Relaxed structures: ZrNbSi2As2

In ZrNbSi2As2, every As atom was replaced by P, Sb or Bi. Each began in the structure of ZrNbSi2As2, and the atoms and the lattice relaxed within its symmetry.

ZrNbSi2As2 (P4mm), relaxed in PBEsol (VASP):
{"group": "P4mm", "cell": {"a": 3.519, "c": 8.094}, "sites": [["As", "1a", 0, 0, 0.3541], ["As", "1b", 0.5, 0.5, 0.1385], ["Nb", "1b", 0.5, 0.5, 0.4835], ["Si", "2c", 0, 0.5, 0.7328], ["Zr", "1a", 0, 0, 0.0007]]}

ZrNbSi2As2 (P4mm), relaxed in WC (GPAW):
{"group": "P4mm", "cell": {"a": 3.527, "c": 8.095}, "sites": [["As", "1a", 0, 0, 0.3551], ["As", "1b", 0.5, 0.5, 0.1369], ["Nb", "1b", 0.5, 0.5, 0.4833], ["Si", "2c", 0, 0.5, 0.733], ["Zr", "1a", 0, 0, 0.0009]]}

ZrNbSi2As2 (P4mm), relaxed in r2SCAN (VASP):
{"group": "P4mm", "cell": {"a": 3.55, "c": 8.144}, "sites": [["As", "1a", 0, 0, 0.356], ["As", "1b", 0.5, 0.5, 0.1365], ["Nb", "1b", 0.5, 0.5, 0.4835], ["Si", "2c", 0, 0.5, 0.7325], ["Zr", "1a", 0, 0, 0.0014]]}

ZrNbSi2As2 (P4mm), relaxed in MS-PBEl (VASP):
{"group": "P4mm", "cell": {"a": 3.536, "c": 8.144}, "sites": [["As", "1a", 0, 0, 0.3532], ["As", "1b", 0.5, 0.5, 0.1406], ["Nb", "1b", 0.5, 0.5, 0.4834], ["Si", "2c", 0, 0.5, 0.732], ["Zr", "1a", 0, 0, 0.001]]}

ZrNbSi2P2 (P4mm), relaxed in WC (GPAW):
{"group": "P4mm", "cell": {"a": 3.453, "c": 7.953}, "sites": [["Nb", "1b", 0.5, 0.5, 0.4735], ["P", "1a", 0, 0, 0.3523], ["P", "1b", 0.5, 0.5, 0.1408], ["Si", "2c", 0, 0.5, 0.7326], ["Zr", "1a", 0, 0, 0.0105]]}

ZrNbSi2P2 (P4mm), relaxed in MS-PBEl (VASP):
{"group": "P4mm", "cell": {"a": 3.471, "c": 8.004}, "sites": [["Nb", "1b", 0.5, 0.5, 0.4734], ["P", "1a", 0, 0, 0.3513], ["P", "1b", 0.5, 0.5, 0.1429], ["Si", "2c", 0, 0.5, 0.7317], ["Zr", "1a", 0, 0, 0.0112]]}

ZrNbSi2Sb2 (P4mm), relaxed in WC (GPAW):
{"group": "P4mm", "cell": {"a": 3.667, "c": 8.411}, "sites": [["Nb", "1b", 0.5, 0.5, 0.4994], ["Sb", "1a", 0, 0, 0.3582], ["Sb", "1b", 0.5, 0.5, 0.1354], ["Si", "2c", 0, 0.5, 0.7333], ["Zr", "1a", 0, 0, 0.9827]]}

ZrNbSi2Sb2 (P4mm), relaxed in MS-PBEl (VASP):
{"group": "P4mm", "cell": {"a": 3.676, "c": 8.47}, "sites": [["Nb", "1b", 0.5, 0.5, 0.4999], ["Sb", "1a", 0, 0, 0.3579], ["Sb", "1b", 0.5, 0.5, 0.1378], ["Si", "2c", 0, 0.5, 0.7324], ["Zr", "1a", 0, 0, 0.982]]}

ZrNbSi2Bi2 (P4mm), relaxed in WC (GPAW):
{"group": "P4mm", "cell": {"a": 3.745, "c": 8.601}, "sites": [["Bi", "1a", 0, 0, 0.3651], ["Bi", "1b", 0.5, 0.5, 0.1265], ["Nb", "1b", 0.5, 0.5, 0.5096], ["Si", "2c", 0, 0.5, 0.7335], ["Zr", "1a", 0, 0, 0.9739]]}

ZrNbSi2Bi2 (P4mm), relaxed in MS-PBEl (VASP):
{"group": "P4mm", "cell": {"a": 3.755, "c": 8.658}, "sites": [["Bi", "1a", 0, 0, 0.365], ["Bi", "1b", 0.5, 0.5, 0.1284], ["Nb", "1b", 0.5, 0.5, 0.5099], ["Si", "2c", 0, 0.5, 0.7327], ["Zr", "1a", 0, 0, 0.9735]]}

ZrNbSi2Sb2 (P4mm), held on the lattice of ZrNbSi2As2, relaxed in PBEsol (VASP):
{"group": "P4mm", "cell": {"a": 3.519, "c": 8.094}, "sites": [["Nb", "1b", 0.5, 0.5, 0.4987], ["Sb", "1a", 0, 0, 0.3551], ["Sb", "1b", 0.5, 0.5, 0.1371], ["Si", "2c", 0, 0.5, 0.7342], ["Zr", "1a", 0, 0, 0.983]]}

ZrNbSi2Sb2 (P4mm), held on the lattice of ZrNbSi2As2, relaxed in WC (GPAW):
{"group": "P4mm", "cell": {"a": 3.528, "c": 8.095}, "sites": [["Nb", "1b", 0.5, 0.5, 0.4981], ["Sb", "1a", 0, 0, 0.3551], ["Sb", "1b", 0.5, 0.5, 0.137], ["Si", "2c", 0, 0.5, 0.7343], ["Zr", "1a", 0, 0, 0.9835]]}

ZrNbSi2Sb2 (P4mm), held on the lattice of ZrNbSi2As2, relaxed in MS-PBEl (VASP):
{"group": "P4mm", "cell": {"a": 3.536, "c": 8.144}, "sites": [["Nb", "1b", 0.5, 0.5, 0.4986], ["Sb", "1a", 0, 0, 0.355], ["Sb", "1b", 0.5, 0.5, 0.1384], ["Si", "2c", 0, 0.5, 0.7337], ["Zr", "1a", 0, 0, 0.983]]}
